Crystal record: La2Cu2ZnCd (P-3m1)

La2Cu2ZnCd was derived from LaPdZn (P63/mmc) by making a 2 + 2 superlattice of Zn and Cd (0001) planes, then replacing Pd by Cu.

We optimised the atoms and lattice with plane-wave r2SCAN, keeping the symmetry. We then ran the hybrid HSE06 on the result. For comparison we relaxed it with PBEsol.

Computing times, on virtual CPUs of a shared Intel Xeon server
Method | k-points | One run
r2SCAN | 8×8×2 | 2.7 min on 1 CPU
PBEsol | 8×8×2 | 82 s on 1 CPU
r2SCAN+rVV10 | 8×8×2 | 93 s on 1 CPU
HSE06 | 8×8×2 | 2.2 min on 8 CPUs
One run is the wall time to compute the 12-atom cell from scratch, at fixed geometry with those k-points, plus any analysis of its bands, orbitals and charges, which differs between methods.

A machine-learned potential finds that this structure, once disturbed, distorts and gains at least 15 meV per atom. HSE06 tends to make a metal's bands too wide and its moments too large, so a GGA is often nearer to measurement. The density of states is a broadened average over interpolated bands, and can be 20% or more from the value at the Fermi level itself.

data_La2Cu2ZnCd
_symmetry_space_group_name_H-M 'P-3m1'
_symmetry_Int_Tables_number 164
_cell_length_a 4.585
_cell_length_b 4.585
_cell_length_c 15.02
_cell_angle_alpha 90
_cell_angle_beta 90
_cell_angle_gamma 120
loop_
_atom_site_label
_atom_site_fract_x
_atom_site_fract_y
_atom_site_fract_z
Cd1 0.3333 0.6667 0.369
Zn1 0.6667 0.3333 0.1187
Cu1 0.3333 0.6667 0.1194
Cu2 0.6667 0.3333 0.3707
La1 0 0 0
La2 0 0 0.5
La3 0 0 0.2369

At 0 K, PBEsol finds no imaginary vibration at the zone centre, though the machine-learned potential MACE-MPA-0 finds it unstable, with imaginary vibration in a supercell of 48 atoms (down to 40i cm⁻¹).

Formation energy (eV/atom): r2SCAN gives −0.249, PBEsol gives −0.214
Volume per atom (Å³): r2SCAN gives 22.79, PBEsol gives 21.52
Density of states within 0.4 eV of E_F (states/eV per atom): r2SCAN gives 0.76, HSE06 gives 0.66, PBEsol gives 0.75
Highest phonon at Γ (cm⁻¹): PBEsol gives 171

It has no band gap in r2SCAN. It has none in HSE06 either.